Relaxed structures: Na3P

Films of Na3P with (0001) faces were cut to different thicknesses. Each has the bulk's composition, and bare surfaces. The in-plane lattice was held at the bulk's, and all atoms relaxed.

The (0001) surface of Na3P (P63/mmc), 4.4 Å film, relaxed in PBE (GPAW):
4
Lattice="4.9689 0 0 -2.4845 4.3032 0 0 0 16.0132" pbc="T T F"
Na 0 2.869 6.547
Na 0 0 8.007
P 2.484 1.434 8.007
Na 0 2.869 9.466

The (0001) surface of Na3P (P63/mmc), 8.8 Å film, relaxed in PBE (GPAW):
8
Lattice="4.9689 0 0 -2.4845 4.3032 0 0 0 20.4303" pbc="T T F"
Na 0 2.869 6.594
P 2.484 1.434 7.944
Na 0 0 8.013
Na 0 2.869 9.563
Na 2.484 1.434 10.867
Na 0 0 12.417
P 0 2.869 12.486
Na 2.484 1.434 13.836

The (0001) surface of Na3P (P63/mmc), 13.3 Å film, relaxed in PBE (GPAW):
12
Lattice="4.9689 0 0 -2.4845 4.3032 0 0 0 24.8474" pbc="T T F"
Na 0 2.869 6.58
P 2.484 1.434 7.949
Na 0 0 8.008
Na 0 2.869 9.534
Na 2.484 1.434 10.9
Na 0 0 12.424
P 0 2.869 12.424
Na 2.484 1.434 13.948
Na 0 2.869 15.314
Na 0 0 16.84
P 2.484 1.434 16.899
Na 0 2.869 18.268

The (0001) surface of Na3P (P63/mmc), 17.7 Å film, relaxed in PBE (GPAW):
16
Lattice="4.9689 0 0 -2.4845 4.3032 0 0 0 29.2645" pbc="T T F"
Na 0 2.869 6.576
P 2.484 1.434 7.943
Na 0 0 8.003
Na 0 2.869 9.533
Na 2.484 1.434 10.889
Na 0 0 12.419
P 0 2.869 12.427
Na 2.484 1.434 13.922
Na 0 2.869 15.343
Na 0 0 16.846
P 2.484 1.434 16.837
Na 0 2.869 18.375
Na 2.484 1.434 19.731
Na 0 0 21.262
P 0 2.869 21.321
Na 2.484 1.434 22.688
